Relaxed structures: SrZnO2

Biaxial strain was applied to SrZnO2 in the (10-10) plane. Positive strain is tensile. Indices refer to the conventional cell of the ordered crystal (R-3m). The atoms and the rest of the lattice relaxed, so that the only stress is the imposed one.

SrZnO2 (R-3m), relaxed in r2SCAN (our DFT code):
{"group": "R-3m", "cell": {"a": 3.813, "c": 17.878}, "sites": [["O", "6c", 0, 0, 0.4026], ["Sr", "3a", 0, 0, 0], ["Zn", "3b", 0, 0, 0.5]]}

SrZnO2 (R-3m), relaxed in PBEsol+U (VASP):
{"group": "R-3m", "cell": {"a": 3.785, "c": 17.556}, "sites": [["O", "6c", 0, 0, 0.4038], ["Sr", "3a", 0, 0, 0], ["Zn", "3b", 0, 0, 0.5]]}

SrZnO2 (R-3m), relaxed in r2SCAN+D4 (our DFT code):
{"group": "R-3m", "cell": {"a": 3.797, "c": 17.867}, "sites": [["O", "6c", 0, 0, 0.4026], ["Sr", "3a", 0, 0, 0], ["Zn", "3b", 0, 0, 0.5]]}

SrZnO2 (R-3m), relaxed in vdW-DF (SIESTA):
{"group": "R-3m", "cell": {"a": 3.881, "c": 18.325}, "sites": [["O", "6c", 0, 0, 0.4021], ["Sr", "3a", 0, 0, 0], ["Zn", "3b", 0, 0, 0.5]]}

SrZnO2 (R-3m), -2% biaxial strain in the (10-10) plane, relaxed in r2SCAN (our DFT code):
{"group": "C2/m", "cell": {"a": 6.744, "b": 3.737, "c": 6.355, "beta": 113.31}, "sites": [["O", "4i", 0.0935, 0.5, 0.7961], ["Sr", "2a", 0, 0, 0], ["Zn", "2d", 0, 0.5, 0.5]]}

SrZnO2 (R-3m), -2% biaxial strain in the (10-10) plane, relaxed in PBEsol (our DFT code):
{"group": "C2/m", "cell": {"a": 6.712, "b": 3.717, "c": 6.282, "beta": 112.63}, "sites": [["O", "4i", 0.0975, 0.5, 0.7984], ["Sr", "2a", 0, 0, 0], ["Zn", "2d", 0, 0.5, 0.5]]}

SrZnO2 (R-3m), -2% biaxial strain in the (10-10) plane, relaxed in r2SCAN+D4 (our DFT code):
{"group": "C2/m", "cell": {"a": 6.715, "b": 3.721, "c": 6.387, "beta": 114.11}, "sites": [["O", "4i", 0.0895, 0.5, 0.7954], ["Sr", "2a", 0, 0, 0], ["Zn", "2d", 0, 0.5, 0.5]]}

SrZnO2 (R-3m), -2% biaxial strain in the (10-10) plane, relaxed in vdW-DF (SIESTA):
{"group": "C2/m", "cell": {"a": 6.85, "b": 3.804, "c": 6.541, "beta": 113.92}, "sites": [["O", "4i", 0.09, 0.5, 0.7968], ["Sr", "2a", 0, 0, 0], ["Zn", "2d", 0, 0.5, 0.5]]}

SrZnO2 (R-3m), -1% biaxial strain in the (10-10) plane, relaxed in r2SCAN (our DFT code):
{"group": "C2/m", "cell": {"a": 6.674, "b": 3.775, "c": 6.346, "beta": 111.63}, "sites": [["O", "4i", 0.0962, 0.5, 0.7944], ["Sr", "2a", 0, 0, 0], ["Zn", "2d", 0, 0.5, 0.5]]}

SrZnO2 (R-3m), -1% biaxial strain in the (10-10) plane, relaxed in PBEsol (our DFT code):
{"group": "C2/m", "cell": {"a": 6.641, "b": 3.755, "c": 6.295, "beta": 111.45}, "sites": [["O", "4i", 0.0979, 0.5, 0.7963], ["Sr", "2a", 0, 0, 0], ["Zn", "2d", 0, 0.5, 0.5]]}

SrZnO2 (R-3m), -1% biaxial strain in the (10-10) plane, relaxed in r2SCAN+D4 (our DFT code):
{"group": "C2/m", "cell": {"a": 6.648, "b": 3.759, "c": 6.358, "beta": 112.01}, "sites": [["O", "4i", 0.0943, 0.5, 0.794], ["Sr", "2a", 0, 0, 0], ["Zn", "2d", 0, 0.5, 0.5]]}

SrZnO2 (R-3m), -1% biaxial strain in the (10-10) plane, relaxed in vdW-DF (SIESTA):
{"group": "C2/m", "cell": {"a": 6.792, "b": 3.843, "c": 6.527, "beta": 112.16}, "sites": [["O", "4i", 0.0936, 0.5, 0.7953], ["Sr", "2a", 0, 0, 0], ["Zn", "2d", 0, 0.5, 0.5]]}

SrZnO2 (R-3m), +1% biaxial strain in the (10-10) plane, relaxed in r2SCAN (our DFT code):
{"group": "C2/m", "cell": {"a": 6.534, "b": 3.851, "c": 6.379, "beta": 109.33}, "sites": [["O", "4i", 0.0969, 0.5, 0.7903], ["Sr", "2a", 0, 0, 0], ["Zn", "2d", 0, 0.5, 0.5]]}

SrZnO2 (R-3m), +1% biaxial strain in the (10-10) plane, relaxed in PBEsol (our DFT code):
{"group": "C2/m", "cell": {"a": 6.501, "b": 3.831, "c": 6.342, "beta": 109.51}, "sites": [["O", "4i", 0.0968, 0.5, 0.7921], ["Sr", "2a", 0, 0, 0], ["Zn", "2d", 0, 0.5, 0.5]]}

SrZnO2 (R-3m), +1% biaxial strain in the (10-10) plane, relaxed in r2SCAN+D4 (our DFT code):
{"group": "C2/m", "cell": {"a": 6.505, "b": 3.835, "c": 6.367, "beta": 109.13}, "sites": [["O", "4i", 0.0973, 0.5, 0.7901], ["Sr", "2a", 0, 0, 0], ["Zn", "2d", 0, 0.5, 0.5]]}

SrZnO2 (R-3m), +1% biaxial strain in the (10-10) plane, relaxed in vdW-DF (SIESTA):
{"group": "C2/m", "cell": {"a": 6.645, "b": 3.921, "c": 6.523, "beta": 108.98}, "sites": [["O", "4i", 0.0979, 0.5, 0.7917], ["Sr", "2a", 0, 0, 0], ["Zn", "2d", 0, 0.5, 0.5]]}

SrZnO2 (R-3m), +2% biaxial strain in the (10-10) plane, relaxed in r2SCAN (our DFT code):
{"group": "C2/m", "cell": {"a": 6.463, "b": 3.889, "c": 6.397, "beta": 108.19}, "sites": [["O", "4i", 0.0973, 0.5, 0.7883], ["Sr", "2a", 0, 0, 0], ["Zn", "2d", 0, 0.5, 0.5]]}

SrZnO2 (R-3m), +2% biaxial strain in the (10-10) plane, relaxed in PBEsol (our DFT code):
{"group": "C2/m", "cell": {"a": 6.429, "b": 3.869, "c": 6.352, "beta": 108.17}, "sites": [["O", "4i", 0.0979, 0.5, 0.7901], ["Sr", "2a", 0, 0, 0], ["Zn", "2d", 0, 0.5, 0.5]]}

SrZnO2 (R-3m), +2% biaxial strain in the (10-10) plane, relaxed in PBEsol+U (VASP):
{"group": "C2/m", "cell": {"a": 6.416, "b": 3.861, "c": 6.278, "beta": 108.13}, "sites": [["O", "4i", 0.0972, 0.5, 0.7845], ["Sr", "2a", 0, 0, 0], ["Zn", "2d", 0, 0.5, 0.5]]}

SrZnO2 (R-3m), +2% biaxial strain in the (10-10) plane, relaxed in r2SCAN+D4 (our DFT code):
{"group": "C2/m", "cell": {"a": 6.431, "b": 3.873, "c": 6.376, "beta": 107.74}, "sites": [["O", "4i", 0.0986, 0.5, 0.788], ["Sr", "2a", 0, 0, 0], ["Zn", "2d", 0, 0.5, 0.5]]}

SrZnO2 (R-3m), +2% biaxial strain in the (10-10) plane, other dimensions held, relaxed in r2SCAN (our DFT code):
{"group": "C2/m", "cell": {"a": 6.604, "b": 3.889, "c": 6.465, "beta": 109.91}, "sites": [["O", "4i", 0.0947, 0.5, 0.7888], ["Sr", "2a", 0, 0, 0], ["Zn", "2d", 0, 0.5, 0.5]]}

SrZnO2 (R-3m), +2% biaxial strain in the (10-10) plane, other dimensions held, relaxed in PBEsol (our DFT code):
{"group": "C2/m", "cell": {"a": 6.57, "b": 3.869, "c": 6.422, "beta": 109.94}, "sites": [["O", "4i", 0.0953, 0.5, 0.7907], ["Sr", "2a", 0, 0, 0], ["Zn", "2d", 0, 0.5, 0.5]]}

SrZnO2 (R-3m), +2% biaxial strain in the (10-10) plane, other dimensions held, relaxed in r2SCAN+D4 (our DFT code):
{"group": "C2/m", "cell": {"a": 6.576, "b": 3.873, "c": 6.458, "beta": 109.84}, "sites": [["O", "4i", 0.0946, 0.5, 0.7887], ["Sr", "2a", 0, 0, 0], ["Zn", "2d", 0, 0.5, 0.5]]}

SrZnO2 (R-3m), +2% biaxial strain in the (10-10) plane, other dimensions held, relaxed in vdW-DF (SIESTA):
{"group": "C2/m", "cell": {"a": 6.723, "b": 3.959, "c": 6.621, "beta": 109.78}, "sites": [["O", "4i", 0.0952, 0.5, 0.7904], ["Sr", "2a", 0, 0, 0], ["Zn", "2d", 0, 0.5, 0.5]]}
